Relaxed structures: Cd2Be3S4Te

In Cd2Be3S4Te, one S atom in 12 (site 1 of 4) was replaced by Cl or As. All runs used one cell of 30 atoms, in which the atoms and the lattice relaxed.

Cd2Be3S4Te (Cm), relaxed in PBE (VASP):
{"group": "Cm", "cell": {"a": 6.548, "b": 3.781, "c": 16.524, "beta": 97.59}, "sites": [["Be", "2a", 0.0031, 0, 0.0091], ["Be", "2a", 0.0396, 0.5, 0.6186], ["Be", "2a", 0.2252, 0.5, 0.1754], ["Cd", "2a", 0.1224, 0, 0.3679], ["Cd", "2a", 0.2699, 0, 0.8094], ["S", "2a", 0.0716, 0, 0.2147], ["S", "2a", 0.1826, 0.5, 0.0477], ["S", "2a", 0.2181, 0, 0.6543], ["S", "2a", 0.4611, 0.5, 0.8829], ["Te", "2a", 0.4898, 0, 0.47]]}

Cl substituting for S (site 1 of 4) in Cd2Be3S4Te (Cm), 1 in 12, relaxed in PBE (VASP):
30
Lattice="0.0395 6.6244 -0.0122 -5.6777 3.278 -0.0244 -1.839 1.0617 16.4969" pbc="T T T"
Be -3.151 6.884 -0.003
Be -5.581 9.231 -0.016
S -1.83 3.27 1.882
S -3.704 6.582 1.877
S -5.597 9.861 1.865
Cd -3.722 4.362 3.132
Cd -1.869 1.085 3.177
Cd -5.635 7.673 3.152
S -3.729 4.366 5.681
S -5.612 7.673 5.687
S -1.817 7.69 5.699
Be -3.726 2.172 6.283
Be -5.629 5.463 6.252
Be -1.827 5.461 6.283
Te -5.676 5.491 8.68
Te -1.882 5.591 8.715
Te -3.827 8.779 8.702
Cd -3.738 4.372 10.318
Cd -1.914 1.193 10.412
Cd -5.751 7.659 10.388
S -3.801 4.408 12.889
S -1.886 1.103 13.002
S -5.66 7.68 12.977
Be -1.96 3.345 13.503
Be -3.736 6.603 13.536
Be -5.63 9.878 13.524
Cl -2.117 3.435 15.574
S -5.559 3.214 15.676
S -3.646 6.527 15.676
Be -3.852 4.437 16.355

As substituting for S (site 1 of 4) in Cd2Be3S4Te (Cm), 1 in 12, relaxed in PBE (VASP):
30
Lattice="-0.0001 6.5063 -0.0001 -5.6349 3.2533 -0.0002 -1.8778 1.0842 16.6051" pbc="T T T"
S -1.904 3.268 1.966
S -3.73 6.521 1.963
S -5.635 9.729 1.963
Cd -1.858 1.095 3.124
Cd -3.777 4.349 3.123
Cd -5.634 7.568 3.124
S -1.873 1.086 5.729
S -3.762 4.341 5.728
S -5.634 7.586 5.729
Be -5.632 5.42 6.266
Be -1.878 5.425 6.256
Be -3.759 8.674 6.256
Te -3.727 2.186 8.787
Te -5.666 5.44 8.796
Te -1.879 5.388 8.787
Cd -3.806 4.366 10.576
Cd -1.881 7.532 10.576
Cd -5.585 7.622 10.576
S -3.764 4.342 13.037
S -5.627 7.596 13.037
S -1.879 7.581 13.037
Be -1.878 3.253 13.687
Be -5.634 3.253 13.752
Be -3.756 6.506 13.752
S -5.634 3.253 15.824
S -3.756 6.506 15.824
As -1.878 3.253 15.855
Be -3.778 4.35 16.437
Be -5.612 7.603 16.435
Be -1.878 7.565 16.435
